Relaxed structures: In2Se

The crystal structure of In2Se at 4 GPa was changed from Pnnm to P63/mmc or C2/m. The composition was held, and the atoms and the lattice relaxed at 4 GPa within each structure's symmetry.

In2Se (P63/mmc), at 4 GPa, relaxed in r2SCAN (VASP):
{"group": "P6_3/mmc", "cell": {"a": 3.964, "c": 11.133}, "sites": [["In", "4f", "1/3", "2/3", 0.0902], ["Se", "2b", 0, 0, 0.25]]}

In2Se (P63/mmc), at 4 GPa, relaxed in PBEsol (VASP):
{"group": "P6_3/mmc", "cell": {"a": 3.815, "c": 11.419}, "sites": [["In", "4f", "1/3", "2/3", 0.0912], ["Se", "2b", 0, 0, 0.25]]}

In2Se (C2/m), at 4 GPa, relaxed in r2SCAN (VASP):
{"group": "C2/m", "cell": {"a": 11.667, "b": 4.309, "c": 7.785, "beta": 130.12}, "sites": [["In", "4i", 0.1103, 0, 0.4545], ["In", "4i", 0.1968, 0, 0.1626], ["Se", "4i", 0.0728, 0.5, 0.8454]]}

In2Se (C2/m), at 4 GPa, relaxed in PBEsol (VASP):
{"group": "C2/m", "cell": {"a": 11.418, "b": 4.311, "c": 7.648, "beta": 130.53}, "sites": [["In", "4i", 0.1235, 0, 0.4762], ["In", "4i", 0.1827, 0, 0.1428], ["Se", "4i", 0.067, 0.5, 0.8306]]}
